Relaxed structures from a DFT study of SiGe (F-43m) with In on 3.12% of the Si sites (7.3×10²⁰ cm⁻³); ordered alloy, periodic array of neutral dopants, at the undoped r2SCAN lattice

They can include metastable forms, forms that only their symmetry keeps from distorting, and reference structures, such as a clean host or a free molecule. Many lattices were held, and may come from another functional.

A doped cell (32 Ge, 1 In and 31 Si atoms), relaxed in r2SCAN on the undoped crystal's lattice:
64
Lattice="11.0936 0 0 0 11.0936 0 0 0 11.0936" pbc="T T T"
Ge 0.004 0.008 0.001
Ge 8.32 2.777 0.004
Ge 5.556 5.548 0.007
Ge 2.777 8.319 0
Si 1.39 1.393 1.389
Si 6.922 1.365 1.362
Si 4.143 4.149 1.364
Si 9.731 4.175 1.363
Si 1.39 6.933 1.387
Si 6.952 6.958 1.366
Si 4.165 9.707 1.386
Si 9.709 9.713 1.386
Ge 5.465 2.69 2.686
Ge 8.408 5.631 2.687
Ge 8.32 0.007 2.775
Ge 11.09 2.778 2.775
Ge 2.781 5.545 2.775
Ge 0.017 8.337 2.772
Ge 5.552 8.317 2.775
Ge 2.762 11.08 2.773
Si 4.141 1.369 4.145
Si 9.728 6.958 4.143
Si 9.732 1.365 4.172
Si 1.388 4.162 4.159
In 6.936 4.16 4.158
Si 4.141 6.956 4.173
Si 1.391 9.707 4.157
Si 6.935 9.71 4.159
Ge 5.554 0.012 5.542
Ge 2.782 2.78 5.542
Ge 11.087 5.548 5.539
Ge 2.761 8.337 5.545
Ge 8.319 8.317 5.543
Ge 0.022 11.078 5.543
Ge 8.41 2.69 5.629
Ge 5.466 5.634 5.63
Si 1.391 1.39 6.929
Si 1.386 6.933 6.929
Si 4.166 9.712 6.929
Si 9.709 9.707 6.929
Si 6.952 1.369 6.954
Si 9.731 4.15 6.953
Si 4.142 4.177 6.953
Si 6.922 6.956 6.954
Ge 2.777 0.003 8.317
Ge 0.017 2.777 8.333
Ge 5.553 2.779 8.313
Ge 2.761 5.548 8.334
Ge 8.32 5.545 8.314
Ge 0 8.32 8.318
Ge 5.55 8.338 8.333
Ge 8.323 11.08 8.333
Si 4.166 1.39 9.703
Si 9.708 1.391 9.706
Si 1.391 4.16 9.704
Si 6.936 4.162 9.706
Si 4.166 6.932 9.708
Si 9.708 6.932 9.705
Si 1.389 9.709 9.706
Si 6.938 9.707 9.703
Ge 2.763 2.777 11.077
Ge 0.021 5.545 11.075
Ge 8.323 8.338 11.077
Ge 5.552 11.078 11.073
